Relaxed structures: BaAg2GeS4

Films of BaAg2GeS4 with (001) faces were cut to different thicknesses. Each has the bulk's composition, and bare surfaces. Indices refer to the conventional cell of the ordered crystal (I222). The in-plane lattice was held at the bulk's, and all atoms relaxed.

BaAg2GeS4 (I222), relaxed in HSE06:
{"group": "I222", "cell": {"a": 6.755, "b": 7.009, "c": 8.126}, "sites": [["Ag", "4i", 0, 0, 0.2903], ["Ba", "2b", 0, 0.5, 0.5], ["Ge", "2d", 0, 0.5, 0], ["S", "8k", 0.189, 0.3153, 0.1565]]}

The (001) surface of BaAg2GeS4 (I222), 4.0 Å film, relaxed in HSE06:
8
Lattice="6.76 0 0 0 6.9928 0 0 0 16.0926" pbc="T T F"
Ag 0 0 6.6
S 4.733 1.309 6.796
S 2.027 5.684 6.796
Ge 3.38 0 8.046
Ba 0 3.496 8.046
S 2.027 1.309 9.296
S 4.733 5.684 9.296
Ag 0 0 9.492

The (001) surface of BaAg2GeS4 (I222), 4.0 Å film, relaxed in PBEsol:
8
Lattice="6.6684 0 0 0 6.894 0 0 0 16.0926" pbc="T T F"
Ag 0 0 6.651
S 4.683 1.301 6.771
S 1.986 5.593 6.771
Ge 3.334 0 8.046
Ba 0 3.447 8.046
S 1.986 1.301 9.321
S 4.683 5.593 9.321
Ag 0 0 9.442

The (001) surface of BaAg2GeS4 (I222), 4.0 Å film, relaxed in r2SCAN:
8
Lattice="6.7443 0 0 0 7.0356 0 0 0 16.0926" pbc="T T F"
Ag 0 0 6.638
S 4.722 1.312 6.792
S 2.022 5.723 6.792
Ge 3.372 0 8.046
Ba 0 3.518 8.046
S 2.022 1.312 9.3
S 4.722 5.723 9.3
Ag 0 0 9.454

The (001) surface of BaAg2GeS4 (I222), 8.0 Å film, relaxed in HSE06:
16
Lattice="6.76 0 0 0 6.9928 0 0 0 20.0703" pbc="T T F"
Ag 0 0 6.678
S 4.764 1.296 6.696
S 1.996 5.697 6.696
Ge 3.38 0 7.844
Ba 0 3.496 8.218
S 2.15 1.324 9.191
S 4.61 5.669 9.191
Ag 0 0 9.914
Ag 3.38 3.496 10.156
S 5.53 2.173 10.88
S 1.23 4.82 10.88
Ba 3.38 0 11.852
Ge 0 3.496 12.226
S 1.384 2.201 13.375
Ag 3.38 3.496 13.392
S 5.376 4.792 13.375

The (001) surface of BaAg2GeS4 (I222), 8.0 Å film, relaxed in PBEsol:
16
Lattice="6.6684 0 0 0 6.894 0 0 0 20.0703" pbc="T T F"
S 4.72 1.295 6.737
S 1.949 5.599 6.737
Ag 0 0 6.859
Ge 3.334 0 7.894
Ba 0 3.447 8.217
S 2.103 1.333 9.243
S 4.566 5.561 9.243
Ag 0 0 9.875
Ag 3.334 3.447 10.195
S 5.437 2.114 10.828
S 1.231 4.78 10.828
Ba 3.334 0 11.854
Ge 0 3.447 12.177
Ag 3.334 3.447 13.211
S 1.386 2.152 13.333
S 5.283 4.742 13.333

The (001) surface of BaAg2GeS4 (I222), 8.0 Å film, relaxed in r2SCAN:
16
Lattice="6.7443 0 0 0 7.0356 0 0 0 20.0703" pbc="T T F"
S 4.754 1.296 6.727
S 1.991 5.74 6.727
Ag 0 0 6.798
Ge 3.372 0 7.882
Ba 0 3.518 8.191
S 2.139 1.337 9.219
S 4.605 5.699 9.219
Ag 0 0 9.843
Ag 3.372 3.518 10.227
S 5.511 2.181 10.851
S 1.233 4.854 10.851
Ba 3.372 0 11.879
Ge 0 3.518 12.188
S 1.382 2.222 13.343
Ag 3.372 3.518 13.273
S 5.363 4.813 13.343

The (001) surface of BaAg2GeS4 (I222), 11.9 Å film, relaxed in HSE06:
24
Lattice="6.76 0 0 0 6.9928 0 0 0 24.048" pbc="T T F"
Ag 0 0 6.631
S 4.756 1.29 6.655
S 2.004 5.702 6.655
Ge 3.38 0 7.827
Ba 0 3.496 8.114
S 2.14 1.314 9.168
S 4.62 5.679 9.168
Ag 0 0 9.784
Ag 3.38 3.496 10.028
S 5.485 2.188 10.767
S 1.275 4.804 10.767
Ba 3.38 0 12.024
Ge 0 3.496 12.024
S 1.275 2.188 13.281
S 5.485 4.804 13.281
Ag 3.38 3.496 14.02
Ag 0 0 14.264
S 4.62 1.314 14.88
S 2.14 5.679 14.88
Ba 0 3.496 15.934
Ge 3.38 0 16.221
Ag 0 0 17.417
S 2.004 1.29 17.393
S 4.756 5.702 17.393

The (001) surface of BaAg2GeS4 (I222), 11.9 Å film, relaxed in PBEsol:
24
Lattice="6.6684 0 0 0 6.894 0 0 0 24.048" pbc="T T F"
S 4.71 1.289 6.737
S 1.958 5.605 6.737
Ag 0 0 6.842
Ge 3.334 0 7.919
Ba 0 3.447 8.164
S 2.09 1.322 9.264
S 4.578 5.572 9.264
Ag 0 0 9.811
Ag 3.334 3.447 10.154
S 5.391 2.129 10.764
S 1.278 4.765 10.764
Ba 3.334 0 12.024
Ge 0 3.447 12.024
S 1.278 2.129 13.284
S 5.391 4.765 13.284
Ag 3.334 3.447 13.894
Ag 0 0 14.237
S 4.578 1.322 14.784
S 2.09 5.572 14.784
Ba 0 3.447 15.884
Ge 3.334 0 16.129
Ag 0 0 17.206
S 1.958 1.289 17.311
S 4.71 5.605 17.311

The (001) surface of BaAg2GeS4 (I222), 11.9 Å film, relaxed in r2SCAN:
24
Lattice="6.7443 0 0 0 7.0356 0 0 0 24.048" pbc="T T F"
S 4.745 1.291 6.709
S 2 5.745 6.709
Ag 0 0 6.755
Ge 3.372 0 7.891
Ba 0 3.518 8.115
S 2.125 1.325 9.222
S 4.619 5.711 9.222
Ag 0 0 9.743
Ag 3.372 3.518 10.219
S 5.468 2.203 10.769
S 1.276 4.833 10.769
Ba 3.372 0 12.024
Ge 0 3.518 12.024
S 1.276 2.203 13.279
S 5.468 4.833 13.279
Ag 3.372 3.518 13.829
Ag 0 0 14.305
S 4.619 1.325 14.826
S 2.125 5.711 14.826
Ba 0 3.518 15.933
Ge 3.372 0 16.158
Ag 0 0 17.293
S 2 1.291 17.339
S 4.745 5.745 17.339

The (001) surface of BaAg2GeS4 (I222), 15.9 Å film, relaxed in HSE06:
32
Lattice="6.76 0 0 0 6.9928 0 0 0 28.0257" pbc="T T F"
Ag 0 0 6.585
S 4.757 1.291 6.611
S 2.003 5.702 6.611
Ge 3.38 0 7.781
Ba 0 3.496 8.076
S 2.14 1.316 9.121
S 4.62 5.677 9.121
Ag 0 0 9.735
Ag 3.38 3.496 10.031
S 5.496 2.188 10.732
S 1.264 4.805 10.732
Ba 3.38 0 11.943
Ge 0 3.496 12.006
S 1.288 2.204 13.261
S 5.472 4.789 13.261
Ag 3.38 3.496 13.747
Ag 0 0 14.279
S 4.668 1.293 14.765
S 2.092 5.7 14.765
Ge 3.38 0 16.02
Ba 0 3.496 16.083
S 2.116 1.308 17.294
S 4.644 5.684 17.294
Ag 0 0 17.995
Ag 3.38 3.496 18.291
S 5.52 2.181 18.904
S 1.24 4.812 18.904
Ba 3.38 0 19.949
Ge 0 3.496 20.244
S 1.377 2.206 21.414
Ag 3.38 3.496 21.441
S 5.383 4.787 21.414

The (001) surface of BaAg2GeS4 (I222), 15.9 Å film, relaxed in PBEsol:
32
Lattice="6.6684 0 0 0 6.894 0 0 0 28.0257" pbc="T T F"
S 4.709 1.288 6.745
S 1.959 5.606 6.745
Ag 0 0 6.837
Ge 3.334 0 7.931
Ba 0 3.447 8.172
S 2.09 1.326 9.274
S 4.578 5.568 9.274
Ag 0 0 9.794
Ag 3.334 3.447 10.311
S 5.409 2.128 10.779
S 1.26 4.765 10.779
Ba 3.334 0 11.988
Ge 0 3.447 12.062
S 1.293 2.148 13.321
S 5.375 4.746 13.321
Ag 3.334 3.447 13.526
Ag 0 0 14.5
S 4.628 1.299 14.705
S 2.041 5.595 14.705
Ge 3.334 0 15.964
Ba 0 3.447 16.038
S 2.074 1.319 17.247
S 4.594 5.575 17.247
Ag 0 0 17.715
Ag 3.334 3.447 18.232
S 5.424 2.121 18.752
S 1.244 4.773 18.752
Ba 3.334 0 19.854
Ge 0 3.447 20.095
Ag 3.334 3.447 21.189
S 1.375 2.159 21.28
S 5.293 4.735 21.28

The (001) surface of BaAg2GeS4 (I222), 15.9 Å film, relaxed in r2SCAN:
32
Lattice="6.7443 0 0 0 7.0356 0 0 0 28.0257" pbc="T T F"
Ag 0 0 6.726
S 4.745 1.29 6.686
S 2 5.745 6.686
Ge 3.372 0 7.866
Ba 0 3.518 8.096
S 2.126 1.327 9.197
S 4.618 5.708 9.197
Ag 0 0 9.709
Ag 3.372 3.518 10.286
S 5.483 2.202 10.755
S 1.262 4.833 10.755
Ba 3.372 0 11.965
Ge 0 3.518 12.031
S 1.292 2.221 13.286
S 5.453 4.815 13.286
Ag 3.372 3.518 13.525
Ag 0 0 14.501
S 4.664 1.297 14.74
S 2.08 5.739 14.74
Ge 3.372 0 15.994
Ba 0 3.518 16.061
S 2.111 1.316 17.271
S 4.634 5.72 17.271
Ag 0 0 17.74
Ag 3.372 3.518 18.316
S 5.498 2.19 18.829
S 1.246 4.845 18.829
Ba 3.372 0 19.93
Ge 0 3.518 20.159
S 1.373 2.227 21.34
Ag 3.372 3.518 21.299
S 5.372 4.808 21.34
